Magnetic moments of NbVNi (Amm2)

The starting structure is Materials Project mp-1220599.

VASP relaxed the atoms and the lattice in PBE, with PBE PAW potentials (V_pv, Ni_pv, Nb_pv), a 520 eV cutoff, Gaussian smearing of 0.1 eV and 3×6×6 k-points along the computed cell's own vectors. The spins are collinear and spin–orbit coupling is left out, so no moment has an orbital part. An atom's moment is the part within a sphere round it, so the atoms' moments needn't add up to the cell's.

Computing times, on virtual CPUs of a shared server
Method | k-points | Work | Runs | Total CPU time
PBE (VASP) | 3×6×6 | 1 cell of 12 atoms, relaxed | 7 | 10 h
A total includes any relaxation, mostly from another method's geometry, and further runs for band edges, spin states, other properties or references, whose cells and meshes can differ.

The PBE formation energy is against the pure elements, each relaxed by the same method, and has no fitted corrections. In a test on known compounds, such values lay typically 0.05 eV per atom from measured enthalpies, and over 0.18 in one case of ten. It doesn't show whether the crystal is stable against other compounds.

Net spin moment of the 12-atom cell: PBE gives 0.00 μB
Formation energy: PBE gives −0.179 eV/atom
Volume: PBE gives 14.10 Å³ per atom

In PBE the state given has no atom with a moment of 0.1 μB or more, and no gap or one of under 0.1 eV. Its spins started with sizes of 2.5 μB on V and 1.5 μB on Ni. The crystal was first relaxed from a start with parallel spins, and two other patterns of signs were then tried at that geometry. Both ended with much the same moments as the first. An order that wasn't tried may lie lower. The relaxation kept the symmetry of the atoms and their starting spins. Any distortions of under 0.02 Å were then averaged out.

The crystal is orthorhombic, Amm2 (No. 38), with a = 8.110 Å, b = 4.911 Å, c = 8.498 Å. These and the sites are of the conventional cell, and the computed one has 12 atoms.

Element | Site | Position | Spin moment in PBE (μB)
V | 2a | 0, 0, 0.8429 | 0.00
V | 4e | 1/2, 0.2463, 0.4136 | 0.00
V | 2b | 1/2, 0, 0.1715 | 0.00
Ni | 4c | 0.2453, 0, 0.9999 | 0.00
Ni | 4d | 0, 0.2549, 0.0948 | 0.00
Nb | 4c | 0.1840, 0, 0.3251 | 0.00
Nb | 4c | 0.3046, 0, 0.6593 | 0.00